Crystal record: SbNi6PO12 (F-43m)

The starting structure is that of BiMn6PO12 (F-43m), with Mn replaced by Ni, and Bi replaced by Sb.

VASP relaxed the atoms and the lattice in PBE+U, with PBE PAW potentials (O, P, Ni_pv, Sb), a 520 eV cutoff, Gaussian smearing of 0.05 eV, U = 6.2 eV on Ni d and 4×4×4 k-points along the computed cell's own vectors. r2SCAN was run once at that geometry, with no U, from the same starting spins. The spins are collinear and spin–orbit coupling is left out, so no moment has an orbital part. An atom's moment is the part within a sphere round it, so the atoms' moments needn't add up to the cell's. In a test, such moments on V to Ni lay typically 0.2 to 0.4 μB from measured ordered moments. In a test, a search of spin orders like the one below ended with antiparallel spins for three in four known antiferromagnets, and with parallel ones for seven in eight ferromagnets.

Computing times, on virtual CPUs of a shared server
Method | k-points | Work | Runs | Total CPU time
PBE+U (VASP) | 4×4×4 | 1 cell of 20 atoms, relaxed | 10 | 4.1 h
r2SCAN (VASP) | 4×4×4 | 1 cell of 20 atoms, fixed geometry | 1 | 23 min
A total includes any relaxation, mostly from another method's geometry, and further runs for band edges, spin states, other properties or references, whose cells and meshes can differ.

In a metal, r2SCAN tends to overstate moments. The PBE+U formation energy is against the pure elements, each relaxed by the same method but with no U on Ni. It includes the fitted corrections of Wang et al. (2021) that the Materials Project uses: −0.687 eV for each O and −2.541 eV for each Ni. In a test on known compounds, such values lay typically 0.05 eV per atom from measured enthalpies, and over 0.18 in one case of ten. It doesn't show whether the crystal is stable against other compounds.

The crystal is cubic, F-43m (No. 216), with a = 9.418 Å. These and the sites are of the conventional cell, and the computed one has 20 atoms.

Element | Site | Position | Spin moment in PBE+U (μB) | Spin moment in r2SCAN (μB)
O | 16e | 0.1316, 0.1316, 0.8684 | −0.05 | 0.06
O | 16e | 0.1379, 0.1379, 0.1379 | −0.07 | 0.03
O | 16e | 0.0943, 0.0943, 0.5943 | 0.07 | 0.12
P | 4b | 0, 0, 1/2 | 0.00 | 0.00
Ni | 24g | 0.0043, 1/4, 3/4 | 1.68 | 1.48
Sb | 4a | 0, 0, 0 | 0.01 | −0.01

Net spin moment of the 20-atom cell: PBE+U gives 10.00 μB, r2SCAN gives 10.00 μB
Formation energy: PBE+U gives −1.547 eV/atom
Volume: PBE+U gives 10.44 Å³ per atom

In PBE+U the state given has parallel spins, and no gap or one of under 0.1 eV. Its spins started with sizes of 3 μB on Ni. The crystal was first relaxed from a start with parallel spins, and two other patterns of signs were then tried at that geometry. The first state is the one given. The nearest other had antiparallel spins that don't cancel, with a net moment of 6.00 μB for this cell, and lay 28 meV per atom of Ni above it. An order that wasn't tried may lie lower. The relaxation kept the symmetry of the atoms and their starting spins. Any distortions of under 0.02 Å were then averaged out.